Tetragonal SnHg2ZnS4 from first principles

This crystal was modelled from CdHg2ZnS4 (I-42m) by replacing Cd by Sn.

Method
We optimised the atoms and lattice with plane-wave HSE06 in our DFT code, keeping the symmetry. For comparison we relaxed it with r2SCAN (our DFT code) and r2SCAN+rVV10+SOC (our DFT code).

Computing times, on virtual CPUs of a shared Intel Xeon server
Method | k-points | One run
HSE06 (our DFT code) | 4×4×4 | 2.5 min on 2 CPUs
r2SCAN (our DFT code) | 6×6×6 | 2.1 min on 1 CPU
r2SCAN+rVV10+SOC (our DFT code) | 6×6×6 | 2.4 min on 2 CPUs
mBEEF (VASP) | 6×6×6 | not given
PBEsol0+SOC (our DFT code) | 3×3×3 | 4.2 min on 4 CPUs
One run is the wall time to compute the 8-atom cell from scratch, at fixed geometry with those k-points, plus any analysis of its bands, orbitals and charges, which differs between methods. Semilocal runs correct the energies, forces and stresses of HSE06 (our DFT code) and PBEsol0+SOC (our DFT code) for a coarse k-mesh, and a single run's time leaves them out.

A machine-learned potential finds that this structure, once disturbed, distorts and gains at least 6 meV per atom. The formation energy's elemental references include the S8 molecule.

Structure
data_SnHg2ZnS4
_symmetry_space_group_name_H-M 'I-42m'
_symmetry_Int_Tables_number 121
_cell_length_a 6.05
_cell_length_b 6.05
_cell_length_c 11.337
_cell_angle_alpha 90
_cell_angle_beta 90
_cell_angle_gamma 90
loop_
_atom_site_label
_atom_site_fract_x
_atom_site_fract_y
_atom_site_fract_z
S1 0.2798 0.2798 0.1253
Zn1 0 0 0.5
Sn1 0 0 0
Hg1 0 0.5 0.25

Stability
At 0 K, HSE06 finds no imaginary vibration at the zone centre, though PBEsol in our DFT code finds it unstable against strain.

Properties
Property | HSE06 | r2SCAN | r2SCAN+rVV10+SOC
Band gap (eV) | 1.11 | 0.61 | 0.59
Formation energy (eV/atom) | −0.363 | −0.372 | −0.409
Volume per atom (Å³) | 25.93 | 25.75 | 25.15
Harmonic-mean electron mass (m_e) | n/a | 0.439 | n/a
Harmonic-mean hole mass (m_e) | n/a | 0.61 | n/a
Highest TO phonon at Γ (cm⁻¹) | 294 | 295 | n/a

In HSE06 the gap is indirect. The hybrid PBEsol0+SOC in our DFT code disagrees on the band gap, giving 1.72 eV.